Crystal record: TiNbGe (Ima2)

The starting structure is a calculated one from the Alexandria database (agm002027452).

Structure relaxed by r2SCAN in our DFT code. Relaxed separately: PBEsol (our DFT code).

Computing times, on virtual CPUs of a shared AMD EPYC server
Method | k-points | One run
r2SCAN (our DFT code) | 9×9×9 | 92 s on 1 CPU
PBEsol (our DFT code) | 9×9×9 | 59 s on 1 CPU
r2SCAN+D3(BJ) (our DFT code) | 9×9×9 | 71 s on 1 CPU
MS0 (VASP) | 9×9×9 | not given
HSE06 (our DFT code) | 7×7×7 | 64 s on 4 CPUs
PBEsol+DMFT (w2dynamics) | 8×8×8 | not given
One run is the wall time to compute the 6-atom cell from scratch, at fixed geometry with those k-points, plus any analysis of its bands, orbitals and charges, which differs between methods. DMFT's k-points and times are for primitive cells, which can have fewer atoms, and one run covers its bands and all the iterations of its loop.

The plasma energy is the unscreened one, from the bands' slopes on the Fermi surface, which was sampled on a fine grid of its own, and not on the k-mesh. It is not the plasmon's energy, which is shifted by transitions between bands. Among metals that have been measured, Drude fits to optical data mostly come within 10% of such values for simple and noble metals. They are up to about 40% lower for transition metals and their compounds, and lower still for strongly correlated ones. The mean over directions is a root mean square. The resistivity is only the part that phonons cause in a perfect, ordered crystal, by the Boltzmann equation with harmonic phonons and no thermal expansion. In tests, half of 74 compounds measured 1.1 to 2 times r2SCAN's value, or 1.2 to 2.1 times PBEsol's, in part from their defects. A quarter measured more, carbides often several times as much, and a few about a third less than was computed. The mean over directions is the inverse of the mean conductivity, and is near a polycrystal's value.

The crystal is orthorhombic (Ima2). Its primitive cell in extended XYZ format, in Å:
6
Lattice="-2.5881 3.0998 3.0921 2.5881 -3.0998 3.0921 2.5881 3.0998 -3.0921" pbc="T T T"
Ti 3.882 0.977 -0.002
Ti -1.294 2.123 3.09
Ge 0 0 4.074
Ge 0 3.1 0.982
Nb 1.294 0.955 1.921
Nb 1.294 2.145 -1.172

At 0 K, r2SCAN finds no imaginary vibration in a supercell of 48 atoms.

Formation energy (eV/atom): r2SCAN gives −0.555, PBEsol gives −0.560
Volume per atom (Å³): r2SCAN gives 16.54, PBEsol gives 16.18
Resistivity from phonons at 300 K (mean over directions), in μΩ cm: r2SCAN gives 33.9, PBEsol gives 32.8
Drude plasma energy (mean over directions), in eV: r2SCAN gives 3.63, PBEsol gives 3.66

It has no band gap in r2SCAN, and the states at the Fermi level are mainly Ti d and Nb d. It has none in HSE06 either. Dynamical mean-field theory (PBEsol+DMFT in w2dynamics; U = 3 eV and J = 0.48 eV on Nb d; U = 3.7 eV and J = 0.57 eV on Ti d) describes the paramagnet at 600 K. Such results depend on U and J. The paramagnet is a Fermi liquid. It has a mass enhancement of 1.1 and no large unscreened d moment.